Relaxed structures: Ta3Nb3Ga4

In Ta3Nb3Ga4, every Ga atom was replaced by Al, Si or Zn. Each began in the structure of Ta3Nb3Ga4, and the atoms and the lattice relaxed within its symmetry.

Ta3Nb3Ga4 (Amm2), relaxed in r2SCAN (VASP):
{"group": "Amm2", "cell": {"a": 3.5, "b": 9.738, "c": 9.733}, "sites": [["Ga", "2a", 0, 0, 0.3736], ["Ga", "2a", 0, 0, 0.6253], ["Ga", "4d", 0, 0.1257, 0.0006], ["Nb", "2b", 0.5, 0, 0.175], ["Nb", "4d", 0, 0.2493, 0.7503], ["Ta", "2b", 0.5, 0, 0.8246], ["Ta", "4e", 0.5, 0.1751, 0.4999]]}

Ta3Nb3Ga4 (Amm2), relaxed in PBEsol (VASP):
{"group": "Amm2", "cell": {"a": 3.477, "b": 9.703, "c": 9.697}, "sites": [["Ga", "2a", 0, 0, 0.3735], ["Ga", "2a", 0, 0, 0.6255], ["Ga", "4d", 0, 0.126, 0.0005], ["Nb", "2b", 0.5, 0, 0.1748], ["Nb", "4d", 0, 0.2492, 0.7503], ["Ta", "2b", 0.5, 0, 0.8246], ["Ta", "4e", 0.5, 0.175, 0.4999]]}

Ta3Nb3Al4 (Amm2), relaxed in PBE (GPAW):
{"group": "Amm2", "cell": {"a": 3.502, "b": 9.906, "c": 9.887}, "sites": [["Al", "2a", 0, 0, 0.3725], ["Al", "2a", 0, 0, 0.6251], ["Al", "4d", 0, 0.1258, 0.0013], ["Nb", "2b", 0.5, 0, 0.1739], ["Nb", "4d", 0, 0.2488, 0.7506], ["Ta", "2b", 0.5, 0, 0.8257], ["Ta", "4e", 0.5, 0.1741, 0.4996]]}

Ta3Nb3Zn4 (Amm2), unstable to distortion according to a learned potential, relaxed in PBE (GPAW):
{"group": "Amm2", "cell": {"a": 3.472, "b": 9.789, "c": 9.791}, "sites": [["Nb", "2b", 0.5, 0, 0.1791], ["Nb", "4d", 0, 0.2499, 0.2499], ["Ta", "2b", 0.5, 0, 0.8208], ["Ta", "4e", 0.5, 0.1785, 0.5003], ["Zn", "2a", 0, 0, 0.3777], ["Zn", "2a", 0, 0, 0.6219], ["Zn", "4d", 0, 0.1219, 0.0001]]}

Ta3Nb3Zn4 (Amm2), unstable to distortion according to a learned potential, relaxed in PBEsol (VASP):
{"group": "Amm2", "cell": {"a": 3.439, "b": 9.69, "c": 9.699}, "sites": [["Nb", "2b", 0.5, 0, 0.1791], ["Nb", "4d", 0, 0.2498, 0.2498], ["Ta", "2b", 0.5, 0, 0.8207], ["Ta", "4e", 0.5, 0.1783, 0.5006], ["Zn", "2a", 0, 0, 0.3786], ["Zn", "2a", 0, 0, 0.6219], ["Zn", "4d", 0, 0.1218, 0.9996]]}

Ta3Nb3Al4 (Amm2), held on the lattice of Ta3Nb3Ga4, relaxed in r2SCAN (VASP):
{"group": "Amm2", "cell": {"a": 3.5, "b": 9.738, "c": 9.733}, "sites": [["Al", "2a", 0, 0, 0.3728], ["Al", "2a", 0, 0, 0.6252], ["Al", "4d", 0, 0.1259, 0.0009], ["Nb", "2b", 0.5, 0, 0.1738], ["Nb", "4d", 0, 0.249, 0.7504], ["Ta", "2b", 0.5, 0, 0.8258], ["Ta", "4e", 0.5, 0.1738, 0.4998]]}

Ta3Nb3Al4 (Amm2), held on the lattice of Ta3Nb3Ga4, relaxed in PBE (GPAW):
{"group": "Amm2", "cell": {"a": 3.519, "b": 9.819, "c": 9.801}, "sites": [["Al", "2a", 0, 0, 0.3722], ["Al", "2a", 0, 0, 0.6253], ["Al", "4d", 0, 0.1261, 0.0012], ["Nb", "2b", 0.5, 0, 0.1737], ["Nb", "4d", 0, 0.2488, 0.7506], ["Ta", "2b", 0.5, 0, 0.8259], ["Ta", "4e", 0.5, 0.1739, 0.4996]]}
